Relaxed structures: CaIrO3

In CaIrO3, one O atom in 18 (5-fold site) was replaced by N or F. All runs used one cell of 30 atoms, in which the atoms and the lattice relaxed.

N substituting for O (5-fold site) in CaIrO3 (Cmcm), 1 in 18, spin-polarized, relaxed in r2SCAN:
30
Lattice="4.7484 4.9087 -0.003 -4.7484 4.9087 -0.003 0 -0.0044 7.2939" pbc="T T T"
Ir -3.166 4.887 -0.002
O 0.036 1.228 0.384
O -1.619 6.137 0.381
O 1.583 6.174 0.363
Ca -1.578 2.426 1.801
Ca 1.583 2.431 1.846
O -3.166 4.116 1.817
O -0.007 4.13 1.839
O 3.172 4.13 1.839
Ca -0.005 7.335 1.798
O 0.003 1.219 3.275
O -1.586 6.128 3.272
O 1.583 6.137 3.277
Ir -3.166 4.899 3.642
Ir -0.004 4.913 3.653
Ir 3.169 4.913 3.653
O -1.582 3.681 4.017
O -0.001 8.589 4.013
O 1.583 3.697 4.053
Ca -0.004 2.444 5.472
O -3.166 5.662 5.471
O -0.015 5.699 5.467
O 3.181 5.699 5.467
Ca -1.578 7.352 5.469
Ca 1.583 7.381 5.471
O -1.566 3.657 6.912
N 1.583 3.823 6.856
O -0.017 8.565 6.909
Ir 0.045 4.87 7.276
Ir 3.121 4.87 7.276

N substituting for O (5-fold site) in CaIrO3 (Cmcm), 1 in 18, spin-polarized, relaxed in PBEsol (doubtful):
30
Lattice="4.7488 4.8651 -0.0027 -4.7488 4.8651 -0.0027 0 -0.0039 7.2423" pbc="T T T"
Ir -3.166 4.845 -0.003
O 1.583 6.13 0.347
O 0.025 1.222 0.377
O -1.608 6.087 0.374
Ca -1.579 2.406 1.787
Ca 1.583 2.397 1.819
O -3.166 4.109 1.805
O 0.005 4.098 1.823
O 3.161 4.098 1.823
Ca -0.004 7.271 1.784
O 0 1.214 3.259
O -1.583 6.08 3.257
O 1.583 6.085 3.263
Ir -3.166 4.856 3.616
Ir -0.003 4.871 3.627
Ir 3.169 4.871 3.627
O -1.579 3.642 3.975
O 1.583 3.675 4.028
O -0.004 8.507 3.972
Ca -0.005 2.431 5.438
O -3.166 5.581 5.432
O -0.026 5.642 5.431
O 3.192 5.642 5.431
Ca -1.578 7.296 5.435
Ca 1.583 7.321 5.437
N 1.583 3.782 6.802
O -1.566 3.607 6.881
O -0.017 8.472 6.879
Ir 0.042 4.827 7.227
Ir 3.124 4.827 7.227

F substituting for O (5-fold site) in CaIrO3 (Cmcm), 1 in 18, spin-polarized, relaxed in r2SCAN:
30
Lattice="4.7838 4.8824 -0.0113 -4.7838 4.8824 -0.0113 0 -0.0169 7.3049" pbc="T T T"
Ir -0.035 4.908 0.004
Ir 3.224 4.908 0.004
O -0.018 1.255 0.335
O -1.576 6.138 0.323
O 1.595 6.083 0.363
Ca -1.599 2.441 1.825
O -3.189 4.114 1.812
O 0.034 4.087 1.816
O 3.155 4.087 1.816
Ca 0.005 7.323 1.814
Ca 1.595 2.375 1.922
O -0.009 1.211 3.272
O -1.585 6.094 3.261
O 1.595 6.087 3.271
Ir -3.189 4.876 3.644
Ir 0.004 4.869 3.643
Ir 3.185 4.869 3.643
O -1.598 3.657 4.014
O 0.004 8.539 4.003
O 1.595 3.643 4.054
Ca -0.037 2.423 5.411
Ca -1.557 7.305 5.399
O -3.189 5.676 5.464
O 0.003 5.658 5.463
O 3.186 5.658 5.463
Ca 1.595 7.33 5.469
F 1.595 3.488 6.94
O -1.606 3.676 6.928
O 0.011 8.558 6.917
Ir -3.189 4.892 7.287

F substituting for O (5-fold site) in CaIrO3 (Cmcm), 1 in 18, spin-polarized, relaxed in PBEsol (doubtful):
30
Lattice="4.7831 4.8359 -0.0099 -4.7831 4.8359 -0.0099 0 -0.0147 7.2572" pbc="T T T"
Ir -0.034 4.864 0.006
Ir 3.223 4.864 0.006
O -0.019 1.25 0.32
O 1.594 6.044 0.348
O -1.575 6.086 0.311
Ca -1.602 2.418 1.815
O -3.189 4.099 1.802
O 0.036 4.072 1.802
O 3.153 4.072 1.802
Ca 0.008 7.254 1.805
Ca 1.594 2.344 1.924
O -1.583 6.045 3.248
O -0.011 1.209 3.258
O 1.594 6.042 3.273
Ir -3.189 4.83 3.623
Ir 0.006 4.822 3.619
Ir 3.182 4.822 3.619
O -1.599 3.607 3.973
O 1.594 3.605 4.026
O 0.005 8.443 3.963
Ca -0.044 2.405 5.367
O -3.189 5.599 5.43
O -0.007 5.585 5.431
O 3.196 5.585 5.431
Ca -1.55 7.241 5.357
Ca 1.594 7.261 5.438
F 1.594 3.459 6.905
O -1.605 3.626 6.899
O 0.011 8.461 6.889
Ir -3.189 4.848 7.243
